Relaxed structures: Sb2Te3

A uniaxial stress strained Sb2Te3 along [1-100]. Positive strain is tensile. The atoms and the rest of the lattice relaxed, so that the only stress is the imposed one.

Sb2Te3 (P-3m1), unstable to distortion according to a learned potential, relaxed in HSE06+D3 (VASP):
{"group": "P-3m1", "cell": {"a": 4.242, "c": 10.578}, "sites": [["Sb", "2d", "1/3", "2/3", 0.1867], ["Te", "1a", 0, 0, 0], ["Te", "2d", "1/3", "2/3", 0.6536]]}

Sb2Te3 (P-3m1), unstable to distortion according to a learned potential, relaxed in rev-vdW-DF2 (VASP):
{"group": "P-3m1", "cell": {"a": 4.285, "c": 10.533}, "sites": [["Sb", "2d", "1/3", "2/3", 0.1892], ["Te", "1a", 0, 0, 0], ["Te", "2d", "1/3", "2/3", 0.6463]]}

Sb2Te3 (P-3m1), unstable to distortion according to a learned potential, relaxed in SCAN+rVV10 (VASP):
{"group": "P-3m1", "cell": {"a": 4.264, "c": 10.57}, "sites": [["Sb", "2d", "1/3", "2/3", 0.1867], ["Te", "1a", 0, 0, 0], ["Te", "2d", "1/3", "2/3", 0.6507]]}

Sb2Te3 (P-3m1), +1% uniaxial strain along [1-100], relaxed in HSE06+D3 (VASP):
{"group": "C2/m", "cell": {"a": 7.42, "b": 4.235, "c": 10.546, "beta": 90.07}, "sites": [["Sb", "4i", 0.1683, 0.5, 0.8135], ["Te", "2a", 0, 0, 0], ["Te", "4i", 0.1645, 0.5, 0.346]]}

Sb2Te3 (P-3m1), +1% uniaxial strain along [1-100], relaxed in rev-vdW-DF2 (VASP):
{"group": "C2/m", "cell": {"a": 7.496, "b": 4.274, "c": 10.498, "beta": 90.08}, "sites": [["Sb", "4i", 0.1681, 0.5, 0.8109], ["Te", "2a", 0, 0, 0], ["Te", "4i", 0.1644, 0.5, 0.3535]]}

Sb2Te3 (P-3m1), +1% uniaxial strain along [1-100], relaxed in r2SCAN+D3(BJ) (VASP):
{"group": "C2/m", "cell": {"a": 7.454, "b": 4.252, "c": 10.56, "beta": 90.08}, "sites": [["Sb", "4i", 0.1682, 0.5, 0.8131], ["Te", "2a", 0, 0, 0], ["Te", "4i", 0.1645, 0.5, 0.3479]]}

Sb2Te3 (P-3m1), +1% uniaxial strain along [1-100], relaxed in SCAN+rVV10 (VASP):
{"group": "C2/m", "cell": {"a": 7.461, "b": 4.254, "c": 10.532, "beta": 90.15}, "sites": [["Sb", "4i", 0.1679, 0.5, 0.8133], ["Te", "2a", 0, 0, 0], ["Te", "4i", 0.1651, 0.5, 0.3493]]}

Sb2Te3 (P-3m1), +2% uniaxial strain along [1-100], relaxed in HSE06+D3 (VASP):
{"group": "C2/m", "cell": {"a": 7.493, "b": 4.226, "c": 10.514, "beta": 90.12}, "sites": [["Sb", "4i", 0.1699, 0.5, 0.8136], ["Te", "2a", 0, 0, 0], ["Te", "4i", 0.162, 0.5, 0.3457]]}

Sb2Te3 (P-3m1), +2% uniaxial strain along [1-100], relaxed in rev-vdW-DF2 (VASP):
{"group": "C2/m", "cell": {"a": 7.57, "b": 4.265, "c": 10.461, "beta": 90.13}, "sites": [["Sb", "4i", 0.1696, 0.5, 0.8109], ["Te", "2a", 0, 0, 0], ["Te", "4i", 0.162, 0.5, 0.3534]]}

Sb2Te3 (P-3m1), +2% uniaxial strain along [1-100], relaxed in r2SCAN+D3(BJ) (VASP):
{"group": "C2/m", "cell": {"a": 7.528, "b": 4.242, "c": 10.525, "beta": 90.14}, "sites": [["Sb", "4i", 0.1697, 0.5, 0.8132], ["Te", "2a", 0, 0, 0], ["Te", "4i", 0.1622, 0.5, 0.3477]]}

Sb2Te3 (P-3m1), +2% uniaxial strain along [1-100], relaxed in SCAN+rVV10 (VASP):
{"group": "C2/m", "cell": {"a": 7.535, "b": 4.244, "c": 10.493, "beta": 90.17}, "sites": [["Sb", "4i", 0.1695, 0.5, 0.8133], ["Te", "2a", 0, 0, 0], ["Te", "4i", 0.1625, 0.5, 0.3493]]}

Sb2Te3 (P-3m1), +3% uniaxial strain along [1-100], relaxed in HSE06+D3 (VASP):
{"group": "C2/m", "cell": {"a": 7.567, "b": 4.217, "c": 10.478, "beta": 90.17}, "sites": [["Sb", "4i", 0.1716, 0.5, 0.8136], ["Te", "2a", 0, 0, 0], ["Te", "4i", 0.1597, 0.5, 0.3455]]}

Sb2Te3 (P-3m1), +3% uniaxial strain along [1-100], relaxed in rev-vdW-DF2 (VASP):
{"group": "C2/m", "cell": {"a": 7.645, "b": 4.256, "c": 10.421, "beta": 90.16}, "sites": [["Sb", "4i", 0.1711, 0.5, 0.8109], ["Te", "2a", 0, 0, 0], ["Te", "4i", 0.1596, 0.5, 0.3533]]}

Sb2Te3 (P-3m1), +3% uniaxial strain along [1-100], relaxed in r2SCAN+D3(BJ) (VASP):
{"group": "C2/m", "cell": {"a": 7.601, "b": 4.233, "c": 10.488, "beta": 90.18}, "sites": [["Sb", "4i", 0.1712, 0.5, 0.8132], ["Te", "2a", 0, 0, 0], ["Te", "4i", 0.16, 0.5, 0.3476]]}

Sb2Te3 (P-3m1), +3% uniaxial strain along [1-100], relaxed in SCAN+rVV10 (VASP):
{"group": "C2/m", "cell": {"a": 7.608, "b": 4.234, "c": 10.457, "beta": 90.09}, "sites": [["Sb", "4i", 0.1717, 0.5, 0.8133], ["Te", "2a", 0, 0, 0], ["Te", "4i", 0.1591, 0.5, 0.3491]]}

Sb2Te3 (P-3m1), +3% uniaxial strain along [1-100], other dimensions held, relaxed in HSE06+D3 (VASP):
{"group": "C2/m", "cell": {"a": 7.567, "b": 4.241, "c": 10.581, "beta": 90.0}, "sites": [["Sb", "4i", 0.1714, 0.5, 0.8152], ["Te", "2a", 0, 0, 0], ["Te", "4i", 0.1598, 0.5, 0.342]]}

Sb2Te3 (P-3m1), +3% uniaxial strain along [1-100], other dimensions held, relaxed in rev-vdW-DF2 (VASP):
{"group": "C2/m", "cell": {"a": 7.645, "b": 4.285, "c": 10.533, "beta": 90.0}, "sites": [["Sb", "4i", 0.1709, 0.5, 0.8124], ["Te", "2a", 0, 0, 0], ["Te", "4i", 0.1599, 0.5, 0.3499]]}

Sb2Te3 (P-3m1), +3% uniaxial strain along [1-100], other dimensions held, relaxed in r2SCAN+D3(BJ) (VASP):
{"group": "C2/m", "cell": {"a": 7.601, "b": 4.261, "c": 10.596, "beta": 90.0}, "sites": [["Sb", "4i", 0.171, 0.5, 0.8147], ["Te", "2a", 0, 0, 0], ["Te", "4i", 0.1601, 0.5, 0.3443]]}

Sb2Te3 (P-3m1), +3% uniaxial strain along [1-100], other dimensions held, relaxed in SCAN+rVV10 (VASP):
{"group": "C2/m", "cell": {"a": 7.608, "b": 4.265, "c": 10.568, "beta": 90.0}, "sites": [["Sb", "4i", 0.1709, 0.5, 0.8149], ["Te", "2a", 0, 0, 0], ["Te", "4i", 0.1601, 0.5, 0.3455]]}
